Crystal record: NaLi4NBr2 (R-3m)

The starting structure is a calculated one, made by putting other elements into a structure from the Materials Project or the Crystallography Open Database and relaxing it with the learned potential PET-OMat.

Method
We optimised the atoms and lattice with plane-wave r2SCAN in our DFT code, keeping the symmetry. For comparison we relaxed it with the hybrid HSE06 (our DFT code) and PBEsol (our DFT code).

Computing times, on virtual CPUs of a shared Intel Xeon server
Method | k-points | One run
r2SCAN (our DFT code) | 8×8×8 | 3.5 min on 1 CPU
PBEsol (our DFT code) | 8×8×8 | 64 s on 1 CPU
r2SCAN+D4 (our DFT code) | 8×8×8 | 52 s on 1 CPU
MS-B86bl (VASP) | 8×8×8 | not given
PBE0-1/3 (our DFT code) | 4×4×4 | 79 s on 1 CPU
HSE06 (our DFT code) | 4×4×4 | 80 s on 1 CPU
RPA@r2SCAN (VASP) | n/a | not given
One run is the wall time to compute the 8-atom cell from scratch, at fixed geometry with those k-points, plus any analysis of its bands, orbitals and charges, which differs between methods. Semilocal runs correct the energies, forces and stresses of PBE0-1/3 (our DFT code) and HSE06 (our DFT code) for a coarse k-mesh, and a single run's time leaves them out. The RPA's time for a cell covers about twenty starts of its program, on the primitive cell and several k-meshes, which count as one run.

The formation energy's elemental references include the Br2 molecule. The HSE06 k-mesh is coarse, which can put its gap about 0.05 eV off.

Properties
Property | r2SCAN | HSE06 | PBEsol
Band gap (eV) | 2.06 | 2.53 | 1.45
Formation energy (eV/atom) | −1.142 | −1.038 | −1.029
Volume per atom (Å³) | 16.52 | 16.51 | 16.27
Mean static permittivity | 8.9 | n/a | 9.3
Bulk modulus (GPa) | n/a | 34 | 34
Harmonic-mean electron mass (m_e) | 0.342 | 0.337 | 0.312

In r2SCAN the gap is direct; the valence edge is mainly N p. PBE0-1/3 typically makes a semiconductor's gap 1.1 eV too wide. The hybrid PBE0-1/3 in our DFT code disagrees on the band gap, giving 3.85 eV.

Stability
At 0 K, r2SCAN finds no imaginary vibration at the zone centre. The RPA's numerical error is about 5 meV per atom in a crystal with a clear gap and 15 in one without, or at times three times that, so it doesn't resolve smaller differences. In RPA@r2SCAN (VASP), at the r2SCAN geometry, this crystal's formation energy from the elements is −1.169 eV/atom.

Structure
The crystal is trigonal, R-3m (No. 166, hexagonal axes), with a = 3.821 Å, c = 31.362 Å. Its sites are Li 6c (0, 0, 0.1721), 6c (0, 0, 0.4396); N 3b (0, 0, 1/2); Na 3a (0, 0, 0); Br 6c (0, 0, 0.2739). Na has 6 Br at 2.89 Å.